Relaxed structures: Pd2Al

Superlattices of Pd2Al and Ni2Al were built with (001) interfaces. Each has n planes of Pd and then n of Ni, and n was varied. Each stands free: its atoms and lattice relaxed, so the two kinds of layer share one in-plane lattice. The two pure crystals are given unstrained, in the same structure.

Pd2Al (I4/mcm), relaxed in r2SCAN:
{"group": "I4/mcm", "cell": {"a": 5.791, "c": 5.282}, "sites": [["Al", "4a", 0, 0, 0.25], ["Pd", "8h", 0.1638, 0.3362, 0.5]]}

Pd2Al (I4/mcm), relaxed in HSE12s:
{"group": "I4/mcm", "cell": {"a": 5.755, "c": 5.338}, "sites": [["Al", "4a", 0, 0, 0.25], ["Pd", "8h", 0.1657, 0.3343, 0.5]]}

NiPdAl (P4/mbm), 1 + 1 superlattice, relaxed in PBEsol:
{"group": "P4/mbm", "cell": {"a": 5.589, "c": 5.114}, "sites": [["Al", "4e", 0, 0, 0.2402], ["Ni", "4g", 0.1528, 0.6528, 0], ["Pd", "4h", 0.1643, 0.3357, 0.5]]}

NiPdAl (P4/mbm), 1 + 1 superlattice, relaxed in HSE06:
{"group": "P4/mbm", "cell": {"a": 5.59, "c": 5.172}, "sites": [["Al", "4e", 0, 0, 0.2395], ["Ni", "4g", 0.1557, 0.6557, 0], ["Pd", "4h", 0.1656, 0.3344, 0.5]]}

NiPdAl (P4/mbm), 1 + 1 superlattice, relaxed in HSE12s:
{"group": "P4/mbm", "cell": {"a": 5.568, "c": 5.188}, "sites": [["Al", "4e", 0, 0, 0.2391], ["Ni", "4g", 0.1568, 0.6568, 0], ["Pd", "4h", 0.1662, 0.3338, 0.5]]}

NiPdAl (P4/nbm), 2 + 2 superlattice, relaxed in PBEsol:
{"group": "P4/nbm", "origin": 2, "cell": {"a": 5.589, "c": 10.231}, "sites": [["Al", "2a", 0.25, 0.25, 0], ["Al", "2b", 0.25, 0.25, 0.5], ["Al", "4g", 0.25, 0.25, 0.2387], ["Ni", "8m", 0.0977, 0.5977, 0.1123], ["Pd", "8m", 0.0855, 0.5855, 0.6351]]}

NiPdAl (P4/nbm), 2 + 2 superlattice, relaxed in HSE06:
{"group": "P4/nbm", "origin": 2, "cell": {"a": 5.587, "c": 10.36}, "sites": [["Al", "2a", 0.25, 0.25, 0], ["Al", "2b", 0.25, 0.25, 0.5], ["Al", "4g", 0.25, 0.25, 0.2382], ["Ni", "8m", 0.0945, 0.5945, 0.1134], ["Pd", "8m", 0.0843, 0.5843, 0.6347]]}

NiPdAl (P4/nbm), 2 + 2 superlattice, relaxed in HSE12s:
{"group": "P4/nbm", "origin": 2, "cell": {"a": 5.566, "c": 10.389}, "sites": [["Al", "2a", 0.25, 0.25, 0], ["Al", "2b", 0.25, 0.25, 0.5], ["Al", "4g", 0.25, 0.25, 0.2377], ["Ni", "8m", 0.0934, 0.5934, 0.1139], ["Pd", "8m", 0.0837, 0.5837, 0.6344]]}

Ni2Al (I4/mcm), unstable to distortion according to a learned potential, relaxed in HSE06:
{"group": "I4/mcm", "cell": {"a": 5.322, "c": 5.043}, "sites": [["Al", "4a", 0, 0, 0.25], ["Ni", "8h", 0.1559, 0.3441, 0.5]]}

Ni2Al (I4/mcm), unstable to distortion according to a learned potential, relaxed in HSE12s:
{"group": "I4/mcm", "cell": {"a": 5.287, "c": 5.069}, "sites": [["Al", "4a", 0, 0, 0.25], ["Ni", "8h", 0.1572, 0.3428, 0.5]]}
